Relaxed structures: Ir3Zn

In Ir3Zn, every Ir atom was replaced by Ru or Pt. Each began in the structure of Ir3Zn, and the atoms and the lattice relaxed within its symmetry.

Ir3Zn (I4/mmm), relaxed in LDA (VASP):
{"group": "I4/mmm", "cell": {"a": 3.81, "c": 7.542}, "sites": [["Ir", "2a", 0, 0, 0], ["Ir", "4d", 0, 0.5, 0.25], ["Zn", "2b", 0, 0, 0.5]]}

Ir3Zn (I4/mmm), relaxed in r2SCAN-L (VASP):
{"group": "I4/mmm", "cell": {"a": 3.869, "c": 7.649}, "sites": [["Ir", "2a", 0, 0, 0], ["Ir", "4d", 0, 0.5, 0.25], ["Zn", "2b", 0, 0, 0.5]]}

Ir3Zn (I4/mmm), relaxed in HISS+SOC (our DFT code):
{"group": "I4/mmm", "cell": {"a": 3.824, "c": 7.517}, "sites": [["Ir", "2a", 0, 0, 0], ["Ir", "4d", 0, 0.5, 0.25], ["Zn", "2b", 0, 0, 0.5]]}

Ru3Zn (I4/mmm), relaxed in PBEsol (our DFT code):
{"group": "I4/mmm", "cell": {"a": 3.67, "c": 7.907}, "sites": [["Ru", "2a", 0, 0, 0], ["Ru", "4d", 0, 0.5, 0.25], ["Zn", "2b", 0, 0, 0.5]]}

Ru3Zn (I4/mmm), relaxed in r2SCAN+SOC (our DFT code):
{"group": "I4/mmm", "cell": {"a": 3.682, "c": 7.967}, "sites": [["Ru", "2a", 0, 0, 0], ["Ru", "4d", 0, 0.5, 0.25], ["Zn", "2b", 0, 0, 0.5]]}

Ru3Zn (I4/mmm), relaxed in HSE06 (our DFT code):
{"group": "I4/mmm", "cell": {"a": 3.654, "c": 7.987}, "sites": [["Ru", "2a", 0, 0, 0], ["Ru", "4d", 0, 0.5, 0.25], ["Zn", "2b", 0, 0, 0.5]]}

Ru3Zn (I4/mmm), relaxed in HISS+SOC (our DFT code):
{"group": "I4/mmm", "cell": {"a": 3.631, "c": 8.0}, "sites": [["Ru", "2a", 0, 0, 0], ["Ru", "4d", 0, 0.5, 0.25], ["Zn", "2b", 0, 0, 0.5]]}

Ru3Zn (I4/mmm), relaxed in LDA (SIESTA):
{"group": "I4/mmm", "cell": {"a": 3.65, "c": 7.87}, "sites": [["Ru", "2a", 0, 0, 0], ["Ru", "4d", 0, 0.5, 0.25], ["Zn", "2b", 0, 0, 0.5]]}

Pt3Zn (I4/mmm), relaxed in r2SCAN (our DFT code):
{"group": "I4/mmm", "cell": {"a": 3.934, "c": 7.69}, "sites": [["Pt", "2a", 0, 0, 0], ["Pt", "4d", 0, 0.5, 0.25], ["Zn", "2b", 0, 0, 0.5]]}

Pt3Zn (I4/mmm), relaxed in PBEsol (our DFT code):
{"group": "I4/mmm", "cell": {"a": 3.916, "c": 7.637}, "sites": [["Pt", "2a", 0, 0, 0], ["Pt", "4d", 0, 0.5, 0.25], ["Zn", "2b", 0, 0, 0.5]]}

Pt3Zn (I4/mmm), relaxed in LDA (VASP):
{"group": "I4/mmm", "cell": {"a": 3.896, "c": 7.599}, "sites": [["Pt", "2a", 0, 0, 0], ["Pt", "4d", 0, 0.5, 0.25], ["Zn", "2b", 0, 0, 0.5]]}

Pt3Zn (I4/mmm), relaxed in r2SCAN-L (VASP):
{"group": "I4/mmm", "cell": {"a": 3.968, "c": 7.753}, "sites": [["Pt", "2a", 0, 0, 0], ["Pt", "4d", 0, 0.5, 0.25], ["Zn", "2b", 0, 0, 0.5]]}

Pt3Zn (I4/mmm), relaxed in r2SCAN+SOC (our DFT code):
{"group": "I4/mmm", "cell": {"a": 3.938, "c": 7.672}, "sites": [["Pt", "2a", 0, 0, 0], ["Pt", "4d", 0, 0.5, 0.25], ["Zn", "2b", 0, 0, 0.5]]}

Pt3Zn (I4/mmm), relaxed in HSE06 (our DFT code):
{"group": "I4/mmm", "cell": {"a": 3.937, "c": 7.672}, "sites": [["Pt", "2a", 0, 0, 0], ["Pt", "4d", 0, 0.5, 0.25], ["Zn", "2b", 0, 0, 0.5]]}

Pt3Zn (I4/mmm), relaxed in HISS+SOC (our DFT code):
{"group": "I4/mmm", "cell": {"a": 3.924, "c": 7.64}, "sites": [["Pt", "2a", 0, 0, 0], ["Pt", "4d", 0, 0.5, 0.25], ["Zn", "2b", 0, 0, 0.5]]}

Pt3Zn (I4/mmm), held on the lattice of Ir3Zn, relaxed in r2SCAN (our DFT code):
{"group": "I4/mmm", "cell": {"a": 3.839, "c": 7.585}, "sites": [["Pt", "2a", 0, 0, 0], ["Pt", "4d", 0, 0.5, 0.25], ["Zn", "2b", 0, 0, 0.5]]}

Pt3Zn (I4/mmm), held on the lattice of Ir3Zn, relaxed in PBEsol (our DFT code):
{"group": "I4/mmm", "cell": {"a": 3.822, "c": 7.563}, "sites": [["Pt", "2a", 0, 0, 0], ["Pt", "4d", 0, 0.5, 0.25], ["Zn", "2b", 0, 0, 0.5]]}

Pt3Zn (I4/mmm), held on the lattice of Ir3Zn, relaxed in r2SCAN+SOC (our DFT code):
{"group": "I4/mmm", "cell": {"a": 3.838, "c": 7.599}, "sites": [["Pt", "2a", 0, 0, 0], ["Pt", "4d", 0, 0.5, 0.25], ["Zn", "2b", 0, 0, 0.5]]}

Pt3Zn (I4/mmm), held on the lattice of Ir3Zn, relaxed in HSE06 (our DFT code):
{"group": "I4/mmm", "cell": {"a": 3.838, "c": 7.528}, "sites": [["Pt", "2a", 0, 0, 0], ["Pt", "4d", 0, 0.5, 0.25], ["Zn", "2b", 0, 0, 0.5]]}

Pt3Zn (I4/mmm), held on the lattice of Ir3Zn, relaxed in HISS+SOC (our DFT code):
{"group": "I4/mmm", "cell": {"a": 3.824, "c": 7.518}, "sites": [["Pt", "2a", 0, 0, 0], ["Pt", "4d", 0, 0.5, 0.25], ["Zn", "2b", 0, 0, 0.5]]}

Pt3Zn (I4/mmm), held on the lattice of Ir3Zn, relaxed in LDA (SIESTA):
{"group": "I4/mmm", "cell": {"a": 3.797, "c": 7.519}, "sites": [["Pt", "2a", 0, 0, 0], ["Pt", "4d", 0, 0.5, 0.25], ["Zn", "2b", 0, 0, 0.5]]}
